Crystal record: Li2MgSnSe2Te2 (C2)

This crystal was modelled from Cu2CdGeSe2Te2 (C2) by replacing Cu by Li, then replacing Ge by Sn, then replacing Cd by Mg.

The geometry is from r2SCAN (our DFT code, 500 eV cutoff) under symmetry constraints. Values from the hybrid HSE06 (VASP) and PBEsol (our DFT code) follow a separate relaxation.

Computing times, on virtual CPUs of a shared Intel Xeon server
Method | k-points | One run
r2SCAN (our DFT code) | 5×5×5 | 3.9 min on 1 CPU
PBEsol (our DFT code) | 5×5×5 | 1.9 min on 1 CPU
r2SCAN+rVV10 (our DFT code) | 5×5×5 | 1.9 min on 1 CPU
HSE06 (VASP) | 3×3×3 | not given
One run is the wall time to compute the 8-atom cell from scratch, at fixed geometry with those k-points, plus any analysis of its bands, orbitals and charges, which differs between methods. Semilocal runs correct the energies, forces and stresses of HSE06 (VASP) for a coarse k-mesh, and a single run's time leaves them out.

Spin-orbit coupling is left out of the properties listed below, though the crystal holds Te. The HSE06 k-mesh is coarse, which can put its gap about 0.05 eV off.

Property | r2SCAN | HSE06 | PBEsol
Band gap (eV) | 1.65 | 2.12 | 1.21
Formation energy (eV/atom) | −0.940 | −0.920 | −0.762
Volume per atom (Å³) | 28.93 | 28.79 | 28.24
Mean static permittivity | 8.1 | n/a | n/a
Bulk modulus (GPa) | n/a | n/a | 30
Harmonic-mean electron mass (m_e) | 0.263 | 0.245 | 0.201

In r2SCAN the gap is direct; the valence edge is mainly Te p and Se p. OFR2 in the program VASP has no result, as its relaxation didn't settle in 14 steps.

At 0 K, r2SCAN finds no imaginary vibration at the zone centre.

The crystal is monoclinic (C2). Its primitive cell in extended XYZ format, in Å:
8
Lattice="6.8918 -3.0557 0.1635 6.8918 3.0557 0.1635 -2.7366 0 5.4299" pbc="T T T"
Li 2.644 0.012 1.665
Li 8.403 0.012 4.092
Sn 5.523 -2.945 2.878
Se 7.55 -1.513 2.233
Se 3.497 -1.513 3.524
Mg 6.892 -0.102 0.163
Te 6.343 1.583 4.982
Te 4.704 1.583 0.775

Li has 2 Se at 2.54 to 2.55 and 2 Te at 2.74 to 2.76 Å; Mg has 2 Se at 2.59 and 2 Te at 2.83 Å; Sn has 2 Se at 2.56 and 2 Te at 2.76 Å.